Crystal record: BaNiZn (P-6m2)

The starting structure is a calculated one from the Alexandria database (agm002114560).

How was it computed?
Structure relaxed by r2SCAN in our DFT code. Relaxed separately: PBEsol (our DFT code).

Computing times, on virtual CPUs of a shared AMD EPYC server
Method | k-points | One run
r2SCAN (our DFT code) | 9×9×8 | 38 s on 1 CPU
PBEsol (our DFT code) | 9×9×8 | 24 s on 1 CPU
r2SCAN+rVV10 (our DFT code) | 9×9×8 | 23 s on 1 CPU
HSE06 (our DFT code) | 7×7×7 | 53 s on 2 CPUs
HSEsol (our DFT code) | 7×7×7 | 58 s on 2 CPUs
RPA@r2SCAN (VASP) | n/a | not given
PBEsol+DMFT (w2dynamics) | 16×16×12 | not given
One run is the wall time to compute the 3-atom cell from scratch, at fixed geometry with those k-points, plus any analysis of its bands, orbitals and charges, which differs between methods. The RPA's time for a cell covers about twenty starts of its program, on the primitive cell and several k-meshes, which count as one run. DMFT's k-points and times are for primitive cells, which can have fewer atoms, and one run covers its bands and all the iterations of its loop.

The properties listed below are for a state with no moment on Ni. The plasma energy is the unscreened one, from the bands' slopes on the Fermi surface, which was sampled on a fine grid of its own, and not on the k-mesh. It is not the plasmon's energy, which is shifted by transitions between bands. Among metals that have been measured, Drude fits to optical data mostly come within 10% of such values for simple and noble metals. They are up to about 40% lower for transition metals and their compounds, and lower still for strongly correlated ones. The mean over directions is a root mean square. The resistivity is only the part that phonons cause in a perfect, ordered crystal, by the Boltzmann equation with harmonic phonons and no thermal expansion. In tests, half of 74 compounds measured 1.1 to 2 times r2SCAN's value, or 1.2 to 2.1 times PBEsol's, in part from their defects. A quarter measured more, carbides often several times as much, and a few about a third less than was computed. The mean over directions is the inverse of the mean conductivity, and is near a polycrystal's value.

Where are the atoms?
The crystal is hexagonal (P-6m2). Its primitive cell in extended XYZ format, in Å:
3
Lattice="4.2724 0 0 -2.1362 3.7 0 0 0 4.6765" pbc="T T T"
Ni 0 2.467 2.338
Zn 2.136 1.233 2.338
Ba 0 0 0

What does the calculation predict?
Method | Formation energy (eV/atom) | Volume per atom (Å³) | Resistivity from phonons at 300 K (mean over directions), in μΩ cm | Drude plasma energy (mean over directions), in eV
r2SCAN | −0.062 | 24.64 | 23.1 | 3.63
PBEsol | −0.062 | 23.56 | 24.5 | 3.63

It has no band gap in r2SCAN. It has none in HSE06 or HSEsol either. Dynamical mean-field theory (PBEsol+DMFT in w2dynamics; U = 8.5 eV and J = 0.93 eV on Ni d) describes the paramagnet at 600 K. Such results depend on U and J. The paramagnet is a Fermi liquid. It has a mass enhancement of 1.1 and no large unscreened d moment.

What is known of its stability?
At 0 K, r2SCAN finds no imaginary vibration in a supercell of 144 atoms. The RPA's numerical error is about 5 meV per atom in a crystal with a clear gap and 15 in one without, or at times three times that, so it doesn't resolve smaller differences. Its formation energies count from magnetic elements whose own energies can be 0.1 to 0.2 eV per atom off. In RPA@r2SCAN (VASP), at the r2SCAN geometry, this crystal's formation energy from the elements is −0.129 eV/atom.